Relaxed structures: VO2

Films of VO2 with (010) faces were cut to different thicknesses. Each has the bulk's composition, and bare surfaces. The in-plane lattice was held at the bulk's, and all atoms relaxed.

The (010) surface of VO2 (Pnma), 3.8 Å film, spin-polarized, relaxed in PBEsol (VASP):
12
Lattice="8.3891 0 0 0 5.8743 0 0 0 14.8979" pbc="T T F"
O 0.477 0.001 6.282
O 3.717 2.938 6.282
O 6.293 1.471 6.629
O 6.29 4.408 6.629
V 7.206 0.002 6.972
V 5.378 2.939 6.972
V 3.011 2.935 7.926
V 1.183 5.873 7.926
O 2.099 1.466 8.268
O 2.096 4.403 8.268
O 7.912 -0.001 8.616
O 4.672 2.937 8.616

The (010) surface of VO2 (Pnma), 5.7 Å film, spin-polarized, relaxed in PBEsol (VASP):
18
Lattice="8.3891 0 0 0 5.8743 0 0 0 16.7958" pbc="T T F"
O 6.108 1.247 5.908
O 6.476 4.185 5.908
V 5.789 2.781 6.739
V 6.795 5.718 6.739
O 0.136 0.08 7.011
O 4.058 3.018 7.011
V 1.199 0.33 8.398
O 1.77 2.005 8.398
O 6.408 2.671 8.398
V 2.996 3.267 8.398
O 2.425 4.942 8.398
O 6.176 5.608 8.398
O 0.136 0.08 9.784
O 4.058 3.018 9.784
V 5.789 2.781 10.057
V 6.795 5.718 10.057
O 6.108 1.247 10.888
O 6.476 4.185 10.888

The (010) surface of VO2 (Pnma), 7.6 Å film, spin-polarized, relaxed in PBEsol (VASP):
24
Lattice="8.3891 0 0 0 5.8743 0 0 0 18.6937" pbc="T T F"
O 6.32 1.515 6.366
O 3.688 2.92 6.395
O 6.263 4.452 6.366
O 0.507 5.857 6.395
V 7.199 0.028 6.737
V 5.385 2.965 6.737
V 1.111 0.008 8.193
O 2.076 1.482 8.211
V 3.083 2.945 8.193
O 2.118 4.419 8.211
O 7.582 0.036 8.484
O 5.001 2.973 8.484
O 3.388 2.902 10.21
O 0.807 5.839 10.21
O 6.271 1.456 10.483
V 5.306 2.929 10.5
O 6.313 4.393 10.483
V 7.278 5.867 10.5
V 3.004 2.909 11.957
V 1.19 5.846 11.957
O 7.882 0.017 12.299
O 2.126 1.422 12.328
O 4.701 2.954 12.299
O 2.069 4.359 12.328
